Relaxed structures: ZnIn2Te4

Hydrostatic pressure was applied to ZnIn2Te4. The atoms and the lattice relaxed at each pressure.

ZnIn2Te4 (I-4), at 1.5 GPa, relaxed in PBEsol:
{"group": "I-4", "cell": {"a": 6.016, "c": 12.1}, "sites": [["In", "2b", 0, 0, 0.5], ["In", "2d", 0, 0.5, 0.75], ["Te", "8g", 0.203, 0.727, 0.1357], ["Zn", "2a", 0, 0, 0]]}

ZnIn2Te4 (I-4), at 3 GPa, relaxed in PBEsol:
{"group": "I-4", "cell": {"a": 5.951, "c": 11.93}, "sites": [["In", "2b", 0, 0, 0.5], ["In", "2d", 0, 0.5, 0.75], ["Te", "8g", 0.1993, 0.724, 0.1371], ["Zn", "2a", 0, 0, 0]]}

ZnIn2Te4 (I-4), at 6 GPa, relaxed in PBEsol:
{"group": "I-4", "cell": {"a": 5.854, "c": 11.655}, "sites": [["In", "2b", 0, 0, 0.5], ["In", "2d", 0, 0.5, 0.75], ["Te", "8g", 0.1943, 0.7203, 0.1389], ["Zn", "2a", 0, 0, 0]]}
